Relaxed structures: RuCo3

In RuCo3, every Ru atom was replaced by Mn or Fe. Each began in the structure of RuCo3, and the atoms and the lattice relaxed within its symmetry.

RuCo3 (R-3m), spin-polarized, relaxed in r2SCAN:
{"group": "R-3m", "cell": {"a": 2.575, "c": 24.846}, "sites": [["Co", "3b", 0, 0, 0.5], ["Co", "6c", 0, 0, 0.2469], ["Ru", "3a", 0, 0, 0]]}

RuCo3 (R-3m), spin-polarized, relaxed in HSE06:
{"group": "R-3m", "cell": {"a": 2.594, "c": 25.38}, "sites": [["Co", "3b", 0, 0, 0.5], ["Co", "6c", 0, 0, 0.2478], ["Ru", "3a", 0, 0, 0]]}

RuCo3 (R-3m), spin-polarized, relaxed in HISS:
{"group": "R-3m", "cell": {"a": 2.588, "c": 25.685}, "sites": [["Co", "3b", 0, 0, 0.5], ["Co", "6c", 0, 0, 0.2478], ["Ru", "3a", 0, 0, 0]]}

MnCo3 (R-3m), spin-polarized, relaxed in r2SCAN:
{"group": "R-3m", "cell": {"a": 2.59, "c": 24.198}, "sites": [["Co", "3b", 0, 0, 0.5], ["Co", "6c", 0, 0, 0.2478], ["Mn", "3a", 0, 0, 0]]}

MnCo3 (R-3m), spin-polarized, relaxed in PBEsol (doubtful):
{"group": "R-3m", "cell": {"a": 2.432, "c": 23.868}, "sites": [["Co", "3b", 0, 0, 0.5], ["Co", "6c", 0, 0, 0.2506], ["Mn", "3a", 0, 0, 0]]}

MnCo3 (R-3m), spin-polarized, relaxed in HSE06:
{"group": "R-3m", "cell": {"a": 2.716, "c": 24.268}, "sites": [["Co", "3b", 0, 0, 0.5], ["Co", "6c", 0, 0, 0.2474], ["Mn", "3a", 0, 0, 0]]}

MnCo3 (R-3m), spin-polarized, relaxed in HISS:
{"group": "R-3m", "cell": {"a": 2.725, "c": 24.528}, "sites": [["Co", "3b", 0, 0, 0.5], ["Co", "6c", 0, 0, 0.2478], ["Mn", "3a", 0, 0, 0]]}

FeCo3 (R-3m), spin-polarized, relaxed in HISS:
{"group": "R-3m", "cell": {"a": 2.644, "c": 24.194}, "sites": [["Co", "3b", 0, 0, 0.5], ["Co", "6c", 0, 0, 0.2518], ["Fe", "3a", 0, 0, 0]]}

MnCo3 (R-3m), held on the lattice of RuCo3, spin-polarized, relaxed in r2SCAN:
{"group": "R-3m", "cell": {"a": 2.575, "c": 24.846}, "sites": [["Co", "3b", 0, 0, 0.5], ["Co", "6c", 0, 0, 0.2477], ["Mn", "3a", 0, 0, 0]]}

MnCo3 (R-3m), held on the lattice of RuCo3, spin-polarized, relaxed in PBEsol (doubtful):
{"group": "R-3m", "cell": {"a": 2.536, "c": 24.268}, "sites": [["Co", "3b", 0, 0, 0.5], ["Co", "6c", 0, 0, 0.2501], ["Mn", "3a", 0, 0, 0]]}

MnCo3 (R-3m), held on the lattice of RuCo3, spin-polarized, relaxed in HISS:
{"group": "R-3m", "cell": {"a": 2.588, "c": 25.69}, "sites": [["Co", "3b", 0, 0, 0.5], ["Co", "6c", 0, 0, 0.2487], ["Mn", "3a", 0, 0, 0]]}
